Relaxed structures: LiBaAs

In LiBaAs, every Ba atom was replaced by Ca or Sr. Each began in the structure of LiBaAs, and the atoms and the lattice relaxed within its symmetry.

LiBaAs (P-6m2), relaxed in PBEsol (VASP):
{"group": "P-6m2", "cell": {"a": 4.481, "c": 4.517}, "sites": [["As", "1d", "1/3", "2/3", 0.5], ["Ba", "1e", "2/3", "1/3", 0], ["Li", "1b", 0, 0, 0.5]]}

LiBaAs (P-6m2), relaxed in LDA (GPAW):
{"group": "P-6m2", "cell": {"a": 4.44, "c": 4.481}, "sites": [["As", "1d", "1/3", "2/3", 0.5], ["Ba", "1e", "2/3", "1/3", 0], ["Li", "1b", 0, 0, 0.5]]}

LiBaAs (P-6m2), relaxed in SCAN (GPAW):
{"group": "P-6m2", "cell": {"a": 4.534, "c": 4.602}, "sites": [["As", "1d", "1/3", "2/3", 0.5], ["Ba", "1e", "2/3", "1/3", 0], ["Li", "1b", 0, 0, 0.5]]}

LiCaAs (P-6m2), relaxed in SCAN (GPAW):
{"group": "P-6m2", "cell": {"a": 4.263, "c": 4.087}, "sites": [["As", "1d", "1/3", "2/3", 0.5], ["Ca", "1e", "2/3", "1/3", 0], ["Li", "1b", 0, 0, 0.5]]}

LiSrAs (P-6m2), relaxed in LDA (GPAW):
{"group": "P-6m2", "cell": {"a": 4.312, "c": 4.227}, "sites": [["As", "1d", "1/3", "2/3", 0.5], ["Li", "1b", 0, 0, 0.5], ["Sr", "1e", "2/3", "1/3", 0]]}

LiSrAs (P-6m2), relaxed in SCAN (GPAW):
{"group": "P-6m2", "cell": {"a": 4.391, "c": 4.33}, "sites": [["As", "1d", "1/3", "2/3", 0.5], ["Li", "1b", 0, 0, 0.5], ["Sr", "1e", "2/3", "1/3", 0]]}

LiSrAs (P-6m2), held on the lattice of LiBaAs, relaxed in PBEsol (VASP):
{"group": "P-6m2", "cell": {"a": 4.481, "c": 4.517}, "sites": [["As", "1d", "1/3", "2/3", 0.5], ["Li", "1b", 0, 0, 0.5], ["Sr", "1e", "2/3", "1/3", 0]]}

LiSrAs (P-6m2), held on the lattice of LiBaAs, relaxed in LDA (GPAW):
{"group": "P-6m2", "cell": {"a": 4.44, "c": 4.481}, "sites": [["As", "1d", "1/3", "2/3", 0.5], ["Li", "1b", 0, 0, 0.5], ["Sr", "1e", "2/3", "1/3", 0]]}

LiSrAs (P-6m2), held on the lattice of LiBaAs, relaxed in SCAN (GPAW):
{"group": "P-6m2", "cell": {"a": 4.534, "c": 4.602}, "sites": [["As", "1d", "1/3", "2/3", 0.5], ["Li", "1b", 0, 0, 0.5], ["Sr", "1e", "2/3", "1/3", 0]]}
